CoSnPb (P4/nbm)

CoSnPb was derived from CoSn2 (I4/mcm) by making a 2 + 2 superlattice of Sn and Pb (001) planes.

How was it computed?
The geometry is from r2SCAN (500 eV cutoff) under symmetry constraints. Single-point runs followed with the hybrid HSE06. Values from PBEsol follow a separate relaxation.

Computing times, on virtual CPUs of a shared AMD EPYC server
Method | k-points | One run
r2SCAN | 5×5×3 | 74 s on 2 CPUs
PBEsol | 5×5×3 | 72 s on 1 CPU
r2SCAN (second run) | 5×5×3 | 47 s on 2 CPUs
HISS | 5×5×3 | 91 s on 16 CPUs
HSE06 | 5×5×3 | 79 s on 16 CPUs
One run is the wall time to compute the 24-atom cell from scratch, at fixed geometry with those k-points, plus any analysis of its bands, orbitals and charges, which differs between methods.

The properties listed below are for a state with no moment on Co. HSE06 tends to make a metal's bands too wide and its moments too large, so a GGA is often nearer to measurement. The density of states is a broadened average over interpolated bands, and can be 20% or more from the value at the Fermi level itself.

Where are the atoms?
The crystal is tetragonal (P4/nbm). Its primitive cell in POSCAR format:
CoSnPb
1.0
6.4394 0 0
0 6.4394 0
0 0 11.2025
Co Pb Sn
8 8 8
Direct
0 0 0.125
0 0 0.625
0.5 0.5 0.3899
0.5 0.5 0.8601
0.5 0.5 0.125
0.5 0.5 0.625
0 0 0.3899
0 0 0.8601
0.8287 0.3287 0.9947
0.3287 0.8287 0.2553
0.1713 0.6713 0.9947
0.6713 0.1713 0.2553
0.6713 0.8287 0.9947
0.1713 0.3287 0.2553
0.3287 0.1713 0.9947
0.8287 0.6713 0.2553
0.834 0.334 0.5056
0.334 0.834 0.7444
0.166 0.666 0.5056
0.666 0.166 0.7444
0.666 0.834 0.5056
0.166 0.334 0.7444
0.334 0.166 0.5056
0.834 0.666 0.7444

What is known of its stability?
At 0 K, PBEsol finds no imaginary vibration at the zone centre. In r2SCAN it is unstable against its elements.

What does the calculation predict?
Property | Method and value
Formation energy (eV/atom) | r2SCAN gives 0.266, PBEsol gives 0.076
Volume per atom (Å³) | r2SCAN gives 19.36, PBEsol gives 18.97
Density of states within 0.4 eV of E_F (states/eV per atom) | r2SCAN gives 0.70, HSE06 gives 0.43, PBEsol gives 0.74

It has no band gap in r2SCAN, and the states at the Fermi level are mainly Co d. It has none in HISS or HSE06 either.